Tetragonal TiRh2Al3 from first principles

This crystal was derived from TiCo2Al3 (P4/mmm) by replacing Co by Rh.

We optimised the atoms and lattice with plane-wave r2SCAN in our DFT code, keeping the symmetry. For comparison we relaxed it with the hybrid HSE06 (our DFT code).

Computing times, on virtual CPUs of a shared AMD EPYC server
Method | k-points | One run
r2SCAN (our DFT code) | 14×14×4 | 48 s on 1 CPU
rSCAN (VASP) | 14×14×4 | not given
OFR2 (VASP) | 14×14×4 | not given
HISS (our DFT code) | 11×11×3 | 60 s on 2 CPUs
HSE06 (our DFT code) | 11×11×3 | 55 s on 2 CPUs
One run is the wall time to compute the 6-atom cell from scratch, at fixed geometry with those k-points, plus any analysis of its bands, orbitals and charges, which differs between methods.

The plasma energy is the unscreened one, from the bands' slopes on the Fermi surface, which was sampled on a fine grid of its own, and not on the k-mesh. It is not the plasmon's energy, which is shifted by transitions between bands. Among metals that have been measured, Drude fits to optical data mostly come within 10% of such values for simple and noble metals. They are up to about 40% lower for transition metals and their compounds, and lower still for strongly correlated ones. The mean over directions is a root mean square. The resistivity is only the part that phonons cause in a perfect, ordered crystal, by the Boltzmann equation with harmonic phonons and no thermal expansion. In tests, half of 74 compounds measured 1.1 to 2 times r2SCAN's value, or 1.2 to 2.1 times PBEsol's, in part from their defects. A quarter measured more, carbides often several times as much, and a few about a third less than was computed. The mean over directions is the inverse of the mean conductivity, and is near a polycrystal's value. HSE06 tends to make a metal's bands too wide and its moments too large, so a GGA is often nearer to measurement.

Method | Formation energy (eV/atom) | Volume per atom (Å³) | Resistivity from phonons at 300 K (mean over directions), in μΩ cm | Drude plasma energy (mean over directions), in eV
r2SCAN | −0.914 | 14.19 | 18.2 | 3.72
HSE06 | −1.036 | 14.08 | n/a | n/a

It has no band gap in r2SCAN, and the states at the Fermi level are mainly Ti d and Rh d. It has none in HISS or HSE06 either.

At 0 K, r2SCAN finds no imaginary vibration in a supercell of 300 atoms.

data_TiRh2Al3
_symmetry_space_group_name_H-M 'P4/mmm'
_symmetry_Int_Tables_number 123
_cell_length_a 2.944
_cell_length_b 2.944
_cell_length_c 9.822
_cell_angle_alpha 90
_cell_angle_beta 90
_cell_angle_gamma 90
loop_
_atom_site_label
_atom_site_fract_x
_atom_site_fract_y
_atom_site_fract_z
Al1 0.5 0.5 0.5
Al2 0.5 0.5 0.1932
Ti1 0 0 0
Rh1 0 0 0.3464